Fe7O8 (R-3m)

The starting structure is Materials Project mp-32939.

We optimised the atoms and lattice with plane-wave PBEsol in GPAW, keeping the symmetry. We then ran r2SCAN (VASP) and all-electron LDA (FLEUR) on the result.

Computing times, on virtual CPUs of a shared server
Method | k-points | One run
PBEsol (GPAW) | 7×7×7 | 5.8 min on 8 CPUs
LDA (FLEUR) | 7×7×7 | not given
r2SCAN (VASP) | 7×7×7 | not given
One run is the wall time to compute the 15-atom cell from scratch, at fixed geometry with those k-points, plus any analysis of its bands, orbitals and charges, which differs between methods.

A machine-learned potential finds that this structure, once disturbed, distorts and gains at least 13 meV per atom. The density of states is a broadened average over interpolated bands, and can be 20% or more from the value at the Fermi level itself. PBEsol often misses the gap of magnetic compounds like this one. Bulk Fe7O8 was computed with one antiparallel order, which can lower its symmetry. At its relaxed geometry under PBEsol, the parallel order ends about 60 meV per magnetic atom higher, and no other order was tried.

data_Fe7O8
_symmetry_space_group_name_H-M 'R-3m'
_symmetry_Int_Tables_number 166
_cell_length_a 5.843
_cell_length_b 5.843
_cell_length_c 14.974
_cell_angle_alpha 90
_cell_angle_beta 90
_cell_angle_gamma 120
loop_
_atom_site_label
_atom_site_fract_x
_atom_site_fract_y
_atom_site_fract_z
O1 0 0 0.2508
O2 0.1702 0.3404 0.0864
Fe1 0 0.5 0
Fe2 0 0.5 0.5
Fe3 0 0 0.5

The machine-learned potential PET-OMat-S relaxes the crystal into a higher symmetry, or very nearly so.

Method | Formation energy (eV/atom) | Spin moment per atom (μB) | Volume per atom (Å³) | Density of states within 0.4 eV of E_F (states/eV per atom)
PBEsol | −0.978 | 0.29 | 9.84 | 0.76
r2SCAN | n/a | 0.30 | n/a | 0.61
LDA | n/a | 0.27 | n/a | 0.89

It has no band gap in PBEsol, and the states at the Fermi level are mainly Fe d.